W2Pt6Cu3Ag (I4mm)

W2Pt6Cu3Ag was modelled from WPt3Cu2 (P4/mmm) by replacing 25% of the Cu by Ag in an ordered pattern.

Method
Structure relaxed by r2SCAN in the program VASP. Also run on that structure: LDA (Quantum ESPRESSO).

Computing times, on virtual CPUs of a shared AMD EPYC server
Method | k-points | One run
r2SCAN (VASP) | 8×8×8 | not given
LDA (Quantum ESPRESSO) | 8×8×8 | 8.9 min on 16 CPUs
OFR2 (VASP) | 8×8×8 | not given
One run is the wall time to compute the 12-atom cell from scratch, at fixed geometry with those k-points, plus any analysis of its bands, orbitals and charges, which differs between methods.

Optical values are for the mean permittivity over polarisations, from direct transitions, broadened by 0.1 eV or more, and lack excitons, local fields and phonons. They have a k-mesh of their own (12×12×12), which can leave them a few per cent off. Free electrons have Gaussian fillings of 0.2 eV here, and an assumed damping of 0.1 eV. In tests on known metals, the reflectance of orange or red light was typically 5 points off, but up to 30 in coloured ones such as copper and gold. In tests on known crystals, the index and extinction at 193 nm were typically 0.1 off, and at times 0.6. The density of states is a broadened average over interpolated bands, and can be 20% or more from the value at the Fermi level itself.

Properties
Property | r2SCAN | LDA
Formation energy (eV/atom) | −0.185 | n/a
Volume per atom (Å³) | 14.60 | n/a
Reflectance at 589 nm (%) | 58.6 | n/a
Refractive index at 589 nm | 2.92 | n/a
Extinction coefficient at 193 nm | 1.97 | n/a
Density of states within 0.4 eV of E_F (states/eV per atom) | 0.59 | 0.64

It has no band gap in r2SCAN, and the states at the Fermi level are mainly Pt d and W d.

Stability
Its r2SCAN energy of mixing from WPt3Cu2 and WPt3Ag2 in the P4/mmm structure is +17 meV/atom.

Structure
The crystal is tetragonal (I4mm). Its primitive cell in extended XYZ format, in Å:
12
Lattice="-2.788 2.788 0 -2.788 -2.788 0 2.788 0 11.2736" pbc="T T T"
Ag 0 0 3.831
Cu -2.788 0 3.889
Cu 0 0 7.479
Cu -2.788 0 7.476
W -2.788 0 11.213
W 0 0 11.221
Pt -1.394 -1.394 5.771
Pt -1.394 1.394 5.771
Pt -1.394 -1.394 1.82
Pt -1.394 1.394 1.82
Pt -1.394 -1.394 9.312
Pt -1.394 1.394 9.312